Relaxed structures: ErMnO3

Films of ErMnO3 with (100) faces were cut to different thicknesses. Each has the bulk's composition, and bare surfaces. The in-plane lattice was held at the bulk's, and all atoms relaxed.

ErMnO3 (Pnma), spin-polarized, relaxed in PBEsol:
{"group": "Pnma", "cell": {"a": 5.47, "b": 7.459, "c": 5.202}, "sites": [["Er", "4c", 0.0656, 0.25, 0.4839], ["Mn", "4a", 0, 0, 0], ["O", "4c", 0.0259, 0.75, 0.0925], ["O", "8d", 0.2004, 0.5477, 0.6978]]}
